Relaxed structures: SrTiO3

In SrTiO3, every Ti atom was replaced by Zr, Sn or Hf. Each began in the structure of SrTiO3, and the atoms and the lattice relaxed within its symmetry.

SrHfO3 (Pm-3m), held on the lattice of SrTiO3, relaxed in PBE (VASP):
{"group": "Pm-3m", "cell": {"a": 3.941}, "sites": [["Hf", "1b", 0.5, 0.5, 0.5], ["O", "3c", 0, 0.5, 0.5], ["Sr", "1a", 0, 0, 0]]}
